Trigonal Ta2W3Ru2 from first principles

Ta2W3Ru2 was modelled from Ta2W3Mo2 (R-3m) by replacing Mo by Ru.

Structure relaxed by r2SCAN in a DFT program. Relaxed separately: the hybrid HSE06.

Computing times, on virtual CPUs of a shared AMD EPYC server
Method | k-points | One run
r2SCAN | 10×10×10 | 68 s on 1 CPU
r2SCAN+SOC | 10×10×10 | 1.8 min on 2 CPUs
HISS | 8×8×8 | 70 s on 8 CPUs
HSE06 | 8×8×8 | 54 s on 8 CPUs
One run is the wall time to compute the 7-atom cell from scratch, at fixed geometry with those k-points, plus any analysis of its bands, orbitals and charges, which differs between methods.

The resistivity is only the part that phonons cause in a perfect, ordered crystal, by the Boltzmann equation with harmonic phonons and no thermal expansion. In tests, half of 74 compounds measured 1.1 to 2 times r2SCAN's value, or 1.2 to 2.1 times PBEsol's, in part from their defects. A quarter measured more, carbides often several times as much, and a few about a third less than was computed. Spin-orbit coupling is left out, and can matter with Ta or W: in tests with Ta, W, Re, Ir and Pt, leaving it out put the resistivity 4 to 36% low. With a mean free path under about 3 nm a real metal's resistivity begins to saturate. That is left out, and may be why PBEsol puts titanium's and vanadium's about 25% high. Vanadium's is 60% high in r2SCAN, which makes its coupling too strong. The mean over directions is the inverse of the mean conductivity, and is near a polycrystal's value. HSE06 tends to make a metal's bands too wide and its moments too large, so a GGA is often nearer to measurement.

The crystal is trigonal (R-3m). Its primitive cell in POSCAR format:
Ta2W3Ru2
1.0
-4.49 0 0
2.245 -3.8885 0
2.245 1.2962 6.3451
Ru Ta W
2 2 3
Direct
0.5776 0.2888 0.8665
0.4224 0.7112 0.1335
0.8543 0.4271 0.2814
0.1457 0.5729 0.7186
0 0 0
0.2813 0.1406 0.4219
0.7187 0.8594 0.5781

Method | Formation energy (eV/atom) | Volume per atom (Å³) | Resistivity from phonons at 300 K (mean over directions), in μΩ cm
r2SCAN | −0.049 | 15.83 | 55.9
HSE06 | −0.091 | 15.73 | n/a

It has no band gap in r2SCAN, and the states at the Fermi level are mainly W d, Ru d and Ta d. It has none in HISS or HSE06 either.

At 0 K, r2SCAN finds no imaginary vibration in a supercell of 448 atoms.